Relaxed structures: Ti3MoAl2N2

In Ti3MoAl2N2, every Ti atom was replaced by V, Zr or Hf. Each began in the structure of Ti3MoAl2N2, and the atoms and the lattice relaxed within its symmetry.

Ti3MoAl2N2 (P3m1), relaxed in r2SCAN:
{"group": "P3m1", "cell": {"a": 2.975, "c": 13.587}, "sites": [["Al", "1a", 0, 0, 0.2496], ["Al", "1c", "2/3", "1/3", 0.7515], ["Mo", "1a", 0, 0, 0.911], ["N", "1b", "1/3", "2/3", 0.0026], ["N", "1b", "1/3", "2/3", 0.4998], ["Ti", "1a", 0, 0, 0.5862], ["Ti", "1c", "2/3", "1/3", 0.0854], ["Ti", "1c", "2/3", "1/3", 0.4139]]}

V3MoAl2N2 (P3m1), relaxed in r2SCAN:
{"group": "P3m1", "cell": {"a": 2.843, "c": 13.49}, "sites": [["Al", "1a", 0, 0, 0.254], ["Al", "1c", "2/3", "1/3", 0.7416], ["Mo", "1a", 0, 0, 0.9075], ["N", "1b", "1/3", "2/3", 0.0078], ["N", "1b", "1/3", "2/3", 0.4977], ["V", "1a", 0, 0, 0.5813], ["V", "1c", "2/3", "1/3", 0.0959], ["V", "1c", "2/3", "1/3", 0.4141]]}

Zr3MoAl2N2 (P3m1), relaxed in PBEsol:
{"group": "P3m1", "cell": {"a": 3.175, "c": 13.963}, "sites": [["Al", "1a", 0, 0, 0.2458], ["Al", "1c", "2/3", "1/3", 0.7636], ["Mo", "1a", 0, 0, 0.9126], ["N", "1b", "1/3", "2/3", 0.5034], ["N", "1b", "1/3", "2/3", 0.9887], ["Zr", "1a", 0, 0, 0.5958], ["Zr", "1c", "2/3", "1/3", 0.0784], ["Zr", "1c", "2/3", "1/3", 0.4118]]}

Hf3MoAl2N2 (P3m1), relaxed in r2SCAN:
{"group": "P3m1", "cell": {"a": 3.149, "c": 13.957}, "sites": [["Al", "1a", 0, 0, 0.2461], ["Al", "1c", "2/3", "1/3", 0.7618], ["Hf", "1a", 0, 0, 0.5956], ["Hf", "1c", "2/3", "1/3", 0.0806], ["Hf", "1c", "2/3", "1/3", 0.4099], ["Mo", "1a", 0, 0, 0.9112], ["N", "1b", "1/3", "2/3", 0.5027], ["N", "1b", "1/3", "2/3", 0.992]]}

Zr3MoAl2N2 (P3m1), held on the lattice of Ti3MoAl2N2, relaxed in PBEsol:
{"group": "P3m1", "cell": {"a": 2.967, "c": 13.471}, "sites": [["Al", "1a", 0, 0, 0.2467], ["Al", "1c", "2/3", "1/3", 0.7603], ["Mo", "1a", 0, 0, 0.9072], ["N", "1b", "1/3", "2/3", 0.503], ["N", "1b", "1/3", "2/3", 0.99], ["Zr", "1a", 0, 0, 0.5992], ["Zr", "1c", "2/3", "1/3", 0.086], ["Zr", "1c", "2/3", "1/3", 0.4076]]}

Zr3MoAl2N2 (P3m1), held on the lattice of Ti3MoAl2N2, relaxed in r2SCAN:
{"group": "P3m1", "cell": {"a": 2.975, "c": 13.587}, "sites": [["Al", "1a", 0, 0, 0.2469], ["Al", "1c", "2/3", "1/3", 0.7603], ["Mo", "1a", 0, 0, 0.906], ["N", "1b", "1/3", "2/3", 0.503], ["N", "1b", "1/3", "2/3", 0.99], ["Zr", "1a", 0, 0, 0.5997], ["Zr", "1c", "2/3", "1/3", 0.087], ["Zr", "1c", "2/3", "1/3", 0.4072]]}
